Relaxed structures: Sr2Rh4NiSb3

In Sr2Rh4NiSb3, one Rh atom in 12 (site 2 of 3) was replaced by Ag or Pt. All runs used one cell of 30 atoms, in which the atoms and the lattice relaxed.

Sr2Rh4NiSb3 (C222), spin-polarized, relaxed in r2SCAN:
{"group": "C222", "cell": {"a": 6.224, "b": 6.229, "c": 10.724}, "sites": [["Ni", "2a", 0, 0, 0], ["Rh", "2c", 0, 0.5, 0.5], ["Rh", "2d", 0, 0, 0.5], ["Rh", "4k", 0.25, 0.25, 0.122], ["Sb", "2b", 0, 0.5, 0], ["Sb", "4k", 0.25, 0.25, 0.365], ["Sr", "4k", 0.25, 0.25, 0.7595]]}

Sr2Rh4NiSb3 (C222), spin-polarized, relaxed in PBEsol:
{"group": "C222", "cell": {"a": 6.13, "b": 6.137, "c": 10.767}, "sites": [["Ni", "2a", 0, 0, 0], ["Rh", "2c", 0, 0.5, 0.5], ["Rh", "2d", 0, 0, 0.5], ["Rh", "4k", 0.25, 0.25, 0.1243], ["Sb", "2b", 0, 0.5, 0], ["Sb", "4k", 0.25, 0.25, 0.3644], ["Sr", "4k", 0.25, 0.25, 0.761]]}

Sr2Rh4NiSb3 (C222), spin-polarized, relaxed in HSE06:
{"group": "C222", "cell": {"a": 6.12, "b": 6.122, "c": 11.03}, "sites": [["Ni", "2a", 0, 0, 0], ["Rh", "2c", 0, 0.5, 0.5], ["Rh", "2d", 0, 0, 0.5], ["Rh", "4k", 0.25, 0.25, 0.1309], ["Sb", "2b", 0, 0.5, 0], ["Sb", "4k", 0.25, 0.25, 0.3676], ["Sr", "4k", 0.25, 0.25, 0.7621]]}

Ag substituting for Rh (site 2 of 3) in Sr2Rh4NiSb3 (C222), 1 in 12, spin-polarized, relaxed in r2SCAN:
{"group": "C222", "cell": {"a": 6.259, "b": 18.941, "c": 10.676}, "sites": [["Ag", "2d", 0, 0, 0.5], ["Ni", "2a", 0, 0, 0], ["Ni", "4g", 0, 0.3335, 0], ["Rh", "2c", 0, 0.5, 0.5], ["Rh", "4h", 0, 0.1688, 0.5], ["Rh", "4h", 0, 0.3331, 0.5], ["Rh", "4k", 0.25, 0.25, 0.8805], ["Rh", "8l", 0.2494, 0.0831, 0.1183], ["Sb", "2b", 0, 0.5, 0], ["Sb", "4g", 0, 0.1669, 0], ["Sb", "4k", 0.25, 0.25, 0.6352], ["Sb", "8l", 0.2407, 0.4135, 0.3615], ["Sr", "4k", 0.25, 0.25, 0.2399], ["Sr", "8l", 0.247, 0.0833, 0.7592]]}

Ag substituting for Rh (site 2 of 3) in Sr2Rh4NiSb3 (C222), 1 in 12, spin-polarized, relaxed in PBEsol:
{"group": "C222", "cell": {"a": 6.175, "b": 18.636, "c": 10.705}, "sites": [["Ag", "2d", 0, 0, 0.5], ["Ni", "2a", 0, 0, 0], ["Ni", "4g", 0, 0.3328, 0], ["Rh", "2c", 0, 0.5, 0.5], ["Rh", "4h", 0, 0.1679, 0.5], ["Rh", "4h", 0, 0.3335, 0.5], ["Rh", "4k", 0.25, 0.25, 0.877], ["Rh", "8l", 0.2493, 0.0834, 0.1198], ["Sb", "2b", 0, 0.5, 0], ["Sb", "4g", 0, 0.1677, 0], ["Sb", "4k", 0.25, 0.25, 0.6351], ["Sb", "8l", 0.2409, 0.4139, 0.3606], ["Sr", "4k", 0.25, 0.25, 0.2391], ["Sr", "8l", 0.2469, 0.0833, 0.7611]]}

Ag substituting for Rh (site 2 of 3) in Sr2Rh4NiSb3 (C222), 1 in 12, spin-polarized, relaxed in HSE06:
{"group": "C222", "cell": {"a": 6.211, "b": 19.044, "c": 10.699}, "sites": [["Ag", "2d", 0, 0, 0.5], ["Ni", "2a", 0, 0, 0], ["Ni", "4g", 0, 0.3351, 0], ["Rh", "2c", 0, 0.5, 0.5], ["Rh", "4h", 0, 0.1719, 0.5], ["Rh", "4h", 0, 0.3307, 0.5], ["Rh", "4k", 0.25, 0.25, 0.8848], ["Rh", "8l", 0.2453, 0.4173, 0.1252], ["Sb", "2b", 0, 0.5, 0], ["Sb", "4g", 0, 0.1626, 0], ["Sb", "4k", 0.25, 0.25, 0.6386], ["Sb", "8l", 0.2414, 0.4115, 0.3667], ["Sr", "4k", 0.25, 0.25, 0.2391], ["Sr", "8l", 0.2471, 0.0828, 0.7562]]}

Ag substituting for Rh (site 2 of 3) in Sr2Rh4NiSb3 (C222), 1 in 12, spin-polarized, relaxed in HISS (doubtful):
{"group": "C222", "cell": {"a": 6.367, "b": 18.93, "c": 10.477}, "sites": [["Ag", "2d", 0, 0, 0.5], ["Ni", "2a", 0, 0, 0], ["Ni", "4g", 0, 0.3322, 0], ["Rh", "2c", 0, 0.5, 0.5], ["Rh", "4h", 0, 0.1662, 0.5], ["Rh", "4h", 0, 0.3334, 0.5], ["Rh", "4k", 0.25, 0.25, 0.8725], ["Rh", "8l", 0.2494, 0.0847, 0.119], ["Sb", "2b", 0, 0.5, 0], ["Sb", "4g", 0, 0.1694, 0], ["Sb", "4k", 0.25, 0.25, 0.627], ["Sb", "8l", 0.237, 0.4146, 0.3638], ["Sr", "4k", 0.25, 0.25, 0.246], ["Sr", "8l", 0.2462, 0.0835, 0.7587]]}

Pt substituting for Rh (site 2 of 3) in Sr2Rh4NiSb3 (C222), 1 in 12, spin-polarized, relaxed in r2SCAN:
{"group": "C222", "cell": {"a": 6.267, "b": 18.679, "c": 10.708}, "sites": [["Ni", "2a", 0, 0, 0], ["Ni", "4g", 0, 0.3331, 0], ["Pt", "2d", 0, 0, 0.5], ["Rh", "2c", 0, 0.5, 0.5], ["Rh", "4h", 0, 0.1664, 0.5], ["Rh", "4h", 0, 0.333, 0.5], ["Rh", "4k", 0.25, 0.25, 0.8785], ["Rh", "8l", 0.2497, 0.0833, 0.1206], ["Sb", "2b", 0, 0.5, 0], ["Sb", "4g", 0, 0.1669, 0], ["Sb", "4k", 0.25, 0.25, 0.635], ["Sb", "8l", 0.2451, 0.4157, 0.3633], ["Sr", "4k", 0.25, 0.25, 0.2402], ["Sr", "8l", 0.2475, 0.0831, 0.759]]}

Pt substituting for Rh (site 2 of 3) in Sr2Rh4NiSb3 (C222), 1 in 12, spin-polarized, relaxed in PBEsol:
{"group": "C222", "cell": {"a": 6.15, "b": 18.389, "c": 10.787}, "sites": [["Ni", "2a", 0, 0, 0], ["Ni", "4g", 0, 0.3328, 0], ["Pt", "2d", 0, 0, 0.5], ["Rh", "2c", 0, 0.5, 0.5], ["Rh", "4h", 0, 0.1659, 0.5], ["Rh", "4h", 0, 0.3329, 0.5], ["Rh", "4k", 0.25, 0.25, 0.8751], ["Rh", "8l", 0.2496, 0.0834, 0.123], ["Sb", "2b", 0, 0.5, 0], ["Sb", "4g", 0, 0.1673, 0], ["Sb", "4k", 0.25, 0.25, 0.6355], ["Sb", "8l", 0.2445, 0.4155, 0.362], ["Sr", "4k", 0.25, 0.25, 0.2387], ["Sr", "8l", 0.2473, 0.0831, 0.7612]]}

Pt substituting for Rh (site 2 of 3) in Sr2Rh4NiSb3 (C222), 1 in 12, spin-polarized, relaxed in HSE06 (doubtful):
{"group": "C222", "cell": {"a": 6.243, "b": 18.806, "c": 10.683}, "sites": [["Ni", "2a", 0, 0, 0], ["Ni", "4g", 0, 0.333, 0], ["Pt", "2d", 0, 0, 0.5], ["Rh", "2c", 0, 0.5, 0.5], ["Rh", "4h", 0, 0.1666, 0.5], ["Rh", "4h", 0, 0.3327, 0.5], ["Rh", "4k", 0.25, 0.25, 0.8743], ["Rh", "8l", 0.248, 0.4159, 0.1243], ["Sb", "2b", 0, 0.5, 0], ["Sb", "4g", 0, 0.1669, 0], ["Sb", "4k", 0.25, 0.25, 0.6317], ["Sb", "8l", 0.2452, 0.4153, 0.3662], ["Sr", "4k", 0.25, 0.25, 0.2421], ["Sr", "8l", 0.247, 0.0828, 0.7583]]}

Pt substituting for Rh (site 2 of 3) in Sr2Rh4NiSb3 (C222), 1 in 12, spin-polarized, relaxed in HISS (doubtful):
{"group": "C222", "cell": {"a": 6.301, "b": 18.899, "c": 10.506}, "sites": [["Ni", "2a", 0, 0, 0], ["Ni", "4g", 0, 0.328, 0], ["Pt", "2d", 0, 0, 0.5], ["Rh", "2c", 0, 0.5, 0.5], ["Rh", "4h", 0, 0.1633, 0.5], ["Rh", "4h", 0, 0.3351, 0.5], ["Rh", "4k", 0.25, 0.25, 0.866], ["Rh", "8l", 0.2471, 0.4138, 0.1195], ["Sb", "2b", 0, 0.5, 0], ["Sb", "4g", 0, 0.1705, 0], ["Sb", "4k", 0.25, 0.25, 0.6221], ["Sb", "8l", 0.2442, 0.4171, 0.3646], ["Sr", "4k", 0.25, 0.25, 0.2464], ["Sr", "8l", 0.2457, 0.0832, 0.7584]]}
